Relaxed structures: Sc4BiTe2Se

In Sc4BiTe2Se, one Se atom in 4 was replaced by S, Cl or I. All runs used one cell of 32 atoms, in which the atoms and the lattice relaxed.

Sc4BiTe2Se (P2/m), relaxed in PBEsol:
{"group": "P2/m", "cell": {"a": 7.039, "b": 4.039, "c": 7.062, "beta": 109.26}, "sites": [["Bi", "1a", 0, 0, 0], ["Sc", "2m", 0.2234, 0, 0.7217], ["Sc", "2n", 0.2357, 0.5, 0.2673], ["Se", "1f", 0, 0.5, 0.5], ["Te", "1e", 0.5, 0.5, 0], ["Te", "1g", 0.5, 0, 0.5]]}

Sc4BiTe2Se (P2/m), relaxed in HSE06:
{"group": "P2/m", "cell": {"a": 7.104, "b": 4.08, "c": 7.115, "beta": 109.29}, "sites": [["Bi", "1a", 0, 0, 0], ["Sc", "2m", 0.2794, 0, 0.7792], ["Sc", "2n", 0.2659, 0.5, 0.2331], ["Se", "1e", 0.5, 0.5, 0], ["Te", "1f", 0, 0.5, 0.5], ["Te", "1g", 0.5, 0, 0.5]]}

S substituting for Se in Sc4BiTe2Se (P2/m), 1 in 4, relaxed in PBEsol:
{"group": "C2/m", "cell": {"a": 14.059, "b": 16.094, "c": 8.159, "beta": 125.27}, "sites": [["Bi", "8j", 0.2495, 0.3757, 0], ["S", "2d", 0, 0.5, 0.5], ["Sc", "4i", 0.2198, 0.5, 0.7171], ["Sc", "4i", 0.2321, 0, 0.7296], ["Sc", "8j", 0.0004, 0.123, 0.2743], ["Sc", "8j", 0.001, 0.3845, 0.2886], ["Sc", "8j", 0.2385, 0.2511, 0.7389], ["Se", "2c", 0, 0, 0.5], ["Se", "4h", 0, 0.2506, 0.5], ["Te", "2a", 0, 0, 0], ["Te", "2b", 0, 0.5, 0], ["Te", "4g", 0, 0.2528, 0], ["Te", "8j", 0.2498, 0.3748, 0.4994]]}

S substituting for Se in Sc4BiTe2Se (P2/m), 1 in 4, relaxed in r2SCAN:
{"group": "C2/m", "cell": {"a": 14.263, "b": 16.338, "c": 8.254, "beta": 125.34}, "sites": [["Bi", "8j", 0.2493, 0.3757, 0], ["S", "2d", 0, 0.5, 0.5], ["Sc", "4i", 0.2177, 0.5, 0.7167], ["Sc", "4i", 0.2299, 0, 0.7293], ["Sc", "8j", 0.0002, 0.3864, 0.2883], ["Sc", "8j", 0.0004, 0.1209, 0.727], ["Sc", "8j", 0.2425, 0.2513, 0.7453], ["Se", "2c", 0, 0, 0.5], ["Se", "4h", 0, 0.2502, 0.5], ["Te", "2a", 0, 0, 0], ["Te", "2b", 0, 0.5, 0], ["Te", "4g", 0, 0.2516, 0], ["Te", "8j", 0.2497, 0.3747, 0.4993]]}

S substituting for Se in Sc4BiTe2Se (P2/m), 1 in 4, relaxed in HSE06:
{"group": "C2/m", "cell": {"a": 14.217, "b": 16.26, "c": 8.233, "beta": 125.28}, "sites": [["Bi", "8j", 0.2494, 0.1241, 0.9987], ["S", "2a", 0, 0, 0], ["Sc", "4i", 0.2143, 0, 0.2154], ["Sc", "4i", 0.2256, 0.5, 0.2272], ["Sc", "8j", 0, 0.1109, 0.2108], ["Sc", "8j", 0.0001, 0.3821, 0.7761], ["Sc", "8j", 0.2458, 0.2488, 0.2414], ["Se", "2b", 0, 0.5, 0], ["Se", "4g", 0, 0.2497, 0], ["Te", "2c", 0, 0, 0.5], ["Te", "2d", 0, 0.5, 0.5], ["Te", "4h", 0, 0.2488, 0.5], ["Te", "8j", 0.2494, 0.1259, 0.4997]]}

Cl substituting for Se in Sc4BiTe2Se (P2/m), 1 in 4, relaxed in PBEsol:
32
Lattice="4.7037 0.0003 6.6404 -7.0563 8.0943 0.0263 -7.0572 -8.095 0.0262" pbc="T T T"
Te -3.551 -2.092 0.024
Te -3.566 2.028 0.038
Te -10.608 -1.947 0.051
Te -10.737 2.028 0.14
Sc -6.019 -6.066 1.811
Sc -9.291 -3.866 1.781
Sc -2.235 -0.174 1.755
Sc -6.101 -1.984 1.876
Sc -9.234 -0.034 1.886
Sc -6.107 2.029 1.861
Sc -9.234 4.09 1.886
Sc -6.102 6.041 1.877
Te -4.681 -4.034 3.317
Te -11.738 -0.005 3.344
Te -4.648 0.034 3.324
Cl -1.151 2.03 3.318
Te -4.647 4.023 3.325
Se -8.27 -2.01 3.382
Se -1.214 -2.028 3.357
Se -8.306 2.028 3.404
Sc -0.021 -0.171 4.835
Sc -7.157 -0.032 4.77
Sc -7.157 4.088 4.77
Sc -7.078 -3.868 4.861
Sc -3.395 -2.027 4.892
Sc -3.394 6.084 4.893
Sc -3.491 -6.066 4.966
Sc -3.786 2.029 5.187
Bi -2.306 0.027 6.624
Bi -2.305 4.03 6.624
Bi -2.312 -4.034 6.664
Bi -9.369 -0.003 6.69

I substituting for Se in Sc4BiTe2Se (P2/m), 1 in 4, relaxed in PBEsol:
{"group": "C2/m", "cell": {"a": 14.146, "b": 16.319, "c": 8.181, "beta": 125.12}, "sites": [["Bi", "8j", 0.2486, 0.375, 0.9968], ["I", "2d", 0, 0.5, 0.5], ["Sc", "4i", 0.2352, 0, 0.7348], ["Sc", "4i", 0.2373, 0, 0.2384], ["Sc", "8j", 0.0007, 0.3566, 0.2541], ["Sc", "8j", 0.0014, 0.1272, 0.2875], ["Sc", "8j", 0.2292, 0.2478, 0.7266], ["Se", "2c", 0, 0, 0.5], ["Se", "4h", 0, 0.2498, 0.5], ["Te", "2a", 0, 0, 0], ["Te", "2b", 0, 0.5, 0], ["Te", "4g", 0, 0.2373, 0], ["Te", "8j", 0.2483, 0.3754, 0.4997]]}

I substituting for Se in Sc4BiTe2Se (P2/m), 1 in 4, relaxed in r2SCAN:
{"group": "C2/m", "cell": {"a": 14.369, "b": 16.548, "c": 8.291, "beta": 125.21}, "sites": [["Bi", "8j", 0.2485, 0.375, 0.9967], ["I", "2d", 0, 0.5, 0.5], ["Sc", "4i", 0.2351, 0, 0.2333], ["Sc", "4i", 0.2387, 0, 0.7411], ["Sc", "8j", 0.0002, 0.3555, 0.7455], ["Sc", "8j", 0.0002, 0.1295, 0.287], ["Sc", "8j", 0.2271, 0.2479, 0.7267], ["Se", "2c", 0, 0, 0.5], ["Se", "4h", 0, 0.2504, 0.5], ["Te", "2a", 0, 0, 0], ["Te", "2b", 0, 0.5, 0], ["Te", "4g", 0, 0.2387, 0], ["Te", "8j", 0.2484, 0.3755, 0.4997]]}

I substituting for Se in Sc4BiTe2Se (P2/m), 1 in 4, relaxed in HSE06:
{"group": "C2/m", "cell": {"a": 14.324, "b": 16.468, "c": 8.269, "beta": 125.21}, "sites": [["Bi", "8j", 0.2486, 0.1253, 0.0007], ["I", "2a", 0, 0, 0], ["Sc", "4i", 0.2347, 0.5, 0.7381], ["Sc", "4i", 0.2431, 0.5, 0.2383], ["Sc", "8j", 0.0001, 0.1466, 0.7591], ["Sc", "8j", 0.0002, 0.3677, 0.2113], ["Sc", "8j", 0.2236, 0.2522, 0.225], ["Se", "2b", 0, 0.5, 0], ["Se", "4g", 0, 0.2495, 0], ["Te", "2c", 0, 0, 0.5], ["Te", "2d", 0, 0.5, 0.5], ["Te", "4h", 0, 0.2614, 0.5], ["Te", "8j", 0.2483, 0.1237, 0.497]]}
